Magnetic moments of YNiGa3 (Pnma)

The starting structure is that of YNiAl3 (Pnma), with Al replaced by Ga.

VASP relaxed the atoms and the lattice in PBE, with PBE PAW potentials (Ni_pv, Ga_d, Y_sv), a 520 eV cutoff, Gaussian smearing of 0.1 eV and 3×7×3 k-points along the computed cell's own vectors. The spins are collinear and spin–orbit coupling is left out, so no moment has an orbital part. An atom's moment is the part within a sphere round it, so the atoms' moments needn't add up to the cell's.

Computing times, on virtual CPUs of a shared server
Method | k-points | Work | Runs | Total CPU time
PBE (VASP) | 3×7×3 | 1 cell of 20 atoms, relaxed | 5 | 4 h
A total includes any relaxation, mostly from another method's geometry, and further runs for band edges, spin states, other properties or references, whose cells and meshes can differ.

The PBE formation energy is against the pure elements, each relaxed by the same method, and has no fitted corrections. In a test on known compounds, such values lay typically 0.05 eV per atom from measured enthalpies, and over 0.18 in one case of ten. It doesn't show whether the crystal is stable against other compounds.

The crystal is orthorhombic (Pnma). Its 20-atom cell in JSON:
{"lattice_angstrom": [[8.152, 0.0, 0.0], [0.0, 4.0815, 0.0], [0.0, 0.0, 10.5225]], "species": ["Ni", "Ni", "Ni", "Ni", "Ga", "Ga", "Ga", "Ga", "Ga", "Ga", "Ga", "Ga", "Ga", "Ga", "Ga", "Ga", "Y", "Y", "Y", "Y"], "fractional": [[0.4024, 0.75, 0.8533], [0.9024, 0.75, 0.6467], [0.0976, 0.25, 0.3533], [0.5976, 0.25, 0.1467], [0.9402, 0.75, 0.4149], [0.0598, 0.25, 0.5851], [0.4402, 0.75, 0.0851], [0.5598, 0.25, 0.9149], [0.1158, 0.75, 0.8017], [0.3842, 0.25, 0.3017], [0.6158, 0.75, 0.6983], [0.8603, 0.25, 0.781], [0.1397, 0.75, 0.219], [0.3603, 0.25, 0.719], [0.8842, 0.25, 0.1983], [0.6397, 0.75, 0.281], [0.6918, 0.25, 0.4841], [0.8082, 0.75, 0.9841], [0.1918, 0.25, 0.0159], [0.3082, 0.75, 0.5159]]}

Spin moments in μB, in the same order of atoms:
PBE: 0.00 0.00 0.00 0.00 0.00 0.00 0.00 0.00 0.00 0.00 0.00 0.00 0.00 0.00 0.00 0.00 0.00 0.00 0.00 0.00

Net spin moment of the 20-atom cell: PBE gives 0.00 μB
Formation energy: PBE gives −0.589 eV/atom
Volume: PBE gives 17.51 Å³ per atom

In PBE the state given has no atom with a moment of 0.1 μB or more, and no gap or one of under 0.1 eV. Its spins started with sizes of 1.5 μB on Ni. The crystal was first relaxed from a start with parallel spins, and two other patterns of signs were then tried at that geometry. Both ended with much the same moments as the first. An order that wasn't tried may lie lower. The relaxation kept the symmetry of the atoms and their starting spins. Any distortions of under 0.02 Å were then averaged out.